Relaxed structures: RbAu2AsS4

In RbAu2AsS4, one As atom in 4 was replaced by Si or P. All runs used one cell of 32 atoms, in which the atoms and the lattice relaxed.

RbAu2AsS4 (I222), relaxed in r2SCAN:
{"group": "I222", "cell": {"a": 6.228, "b": 8.115, "c": 8.728}, "sites": [["As", "2c", 0, 0, 0.5], ["Au", "4j", 0, 0.5, 0.1695], ["Rb", "2a", 0, 0, 0], ["S", "8k", 0.1943, 0.1606, 0.3494]]}

RbAu2AsS4 (I222), relaxed in r2SCAN+SOC:
{"group": "I222", "cell": {"a": 6.225, "b": 8.116, "c": 8.731}, "sites": [["As", "2c", 0, 0, 0.5], ["Au", "4j", 0, 0.5, 0.1686], ["Rb", "2a", 0, 0, 0], ["S", "8k", 0.1951, 0.1602, 0.3491]]}

Si substituting for As in RbAu2AsS4 (I222), 1 in 4, relaxed in r2SCAN:
{"group": "F222", "cell": {"a": 12.624, "b": 15.579, "c": 17.314}, "sites": [["As", "4b", 0, 0, 0.5], ["As", "4c", 0.25, 0.25, 0.25], ["As", "4d", 0.25, 0.25, 0.75], ["Au", "16k", 0.0003, 0.2477, 0.8332], ["Au", "16k", 0.2482, 0.0003, 0.0816], ["Rb", "8g", 0, 0, 0.2465], ["Rb", "8h", 0.25, 0.25, 0.5017], ["S", "16k", 0.0949, 0.0819, 0.9278], ["S", "16k", 0.0974, 0.0824, 0.4243], ["S", "16k", 0.1518, 0.1677, 0.6747], ["S", "16k", 0.1536, 0.1667, 0.1743], ["Si", "4a", 0, 0, 0]]}

Si substituting for As in RbAu2AsS4 (I222), 1 in 4, relaxed in PBEsol:
{"group": "F222", "cell": {"a": 12.553, "b": 15.075, "c": 17.065}, "sites": [["As", "4b", 0, 0, 0.5], ["As", "4c", 0.25, 0.25, 0.25], ["As", "4d", 0.25, 0.25, 0.75], ["Au", "16k", 0.0003, 0.247, 0.834], ["Au", "16k", 0.2478, 0.0015, 0.0825], ["Rb", "8g", 0, 0, 0.247], ["Rb", "8h", 0.25, 0.25, 0.5019], ["S", "16k", 0.0954, 0.0847, 0.9264], ["S", "16k", 0.0979, 0.0858, 0.4227], ["S", "16k", 0.1509, 0.1648, 0.6731], ["S", "16k", 0.1533, 0.1632, 0.1725], ["Si", "4a", 0, 0, 0]]}

Si substituting for As in RbAu2AsS4 (I222), 1 in 4, relaxed in HSE06:
{"group": "F222", "cell": {"a": 12.606, "b": 15.925, "c": 17.674}, "sites": [["As", "4b", 0, 0, 0.5], ["As", "4c", 0.25, 0.25, 0.25], ["As", "4d", 0.25, 0.25, 0.75], ["Au", "16k", 0.0005, 0.2474, 0.8319], ["Au", "16k", 0.2483, 0.0001, 0.0799], ["Rb", "8g", 0, 0, 0.2455], ["Rb", "8h", 0.25, 0.25, 0.502], ["S", "16k", 0.0948, 0.0797, 0.9291], ["S", "16k", 0.0967, 0.0798, 0.4258], ["S", "16k", 0.1524, 0.1703, 0.6762], ["S", "16k", 0.1543, 0.1691, 0.1759], ["Si", "4a", 0, 0, 0]]}

P substituting for As in RbAu2AsS4 (I222), 1 in 4, relaxed in r2SCAN:
{"group": "F222", "cell": {"a": 12.394, "b": 16.206, "c": 17.392}, "sites": [["As", "4b", 0, 0, 0.5], ["As", "4c", 0.25, 0.25, 0.25], ["As", "4d", 0.25, 0.25, 0.75], ["Au", "16k", 0, 0.2494, 0.3355], ["Au", "16k", 0.2468, 0.001, 0.0843], ["P", "4a", 0, 0, 0], ["Rb", "8g", 0, 0, 0.2485], ["Rb", "8h", 0.25, 0.25, 0], ["S", "16k", 0.0911, 0.0774, 0.9303], ["S", "16k", 0.0979, 0.08, 0.4241], ["S", "16k", 0.1527, 0.1694, 0.1743], ["S", "16k", 0.1533, 0.169, 0.6744]]}

P substituting for As in RbAu2AsS4 (I222), 1 in 4, relaxed in PBEsol:
{"group": "F222", "cell": {"a": 12.32, "b": 15.671, "c": 17.22}, "sites": [["As", "4b", 0, 0, 0.5], ["As", "4c", 0.25, 0.25, 0.25], ["As", "4d", 0.25, 0.25, 0.75], ["Au", "16k", 0.0003, 0.2487, 0.3356], ["Au", "16k", 0.2466, 0.0012, 0.0845], ["P", "4a", 0, 0, 0], ["Rb", "8g", 0, 0, 0.2485], ["Rb", "8h", 0.25, 0.25, 0.5002], ["S", "16k", 0.0915, 0.0803, 0.9293], ["S", "16k", 0.0986, 0.083, 0.4226], ["S", "16k", 0.152, 0.1665, 0.1728], ["S", "16k", 0.1529, 0.1658, 0.673]]}

P substituting for As in RbAu2AsS4 (I222), 1 in 4, relaxed in r2SCAN+SOC:
{"group": "F222", "cell": {"a": 12.386, "b": 16.21, "c": 17.403}, "sites": [["As", "4b", 0, 0, 0.5], ["As", "4c", 0.25, 0.25, 0.25], ["As", "4d", 0.25, 0.25, 0.75], ["Au", "16k", 0, 0.2494, 0.3349], ["Au", "16k", 0.2468, 0.001, 0.0837], ["P", "4a", 0, 0, 0], ["Rb", "8g", 0, 0, 0.2485], ["Rb", "8h", 0.25, 0.25, 0], ["S", "16k", 0.0913, 0.0773, 0.9303], ["S", "16k", 0.0984, 0.0798, 0.4239], ["S", "16k", 0.1523, 0.1696, 0.1742], ["S", "16k", 0.153, 0.1692, 0.6743]]}

P substituting for As in RbAu2AsS4 (I222), 1 in 4, relaxed in HSE06:
{"group": "F222", "cell": {"a": 12.411, "b": 16.658, "c": 17.697}, "sites": [["As", "4b", 0, 0, 0.5], ["As", "4c", 0.25, 0.25, 0.25], ["As", "4d", 0.25, 0.25, 0.75], ["Au", "16k", 0, 0.2496, 0.334], ["Au", "16k", 0.2468, 0.0011, 0.0829], ["P", "4a", 0, 0, 0], ["Rb", "8g", 0, 0, 0.2486], ["Rb", "8h", 0.25, 0.25, 0.0003], ["S", "16k", 0.0908, 0.0745, 0.9314], ["S", "16k", 0.0972, 0.077, 0.4254], ["S", "16k", 0.1535, 0.1724, 0.1757], ["S", "16k", 0.1539, 0.1721, 0.6757]]}
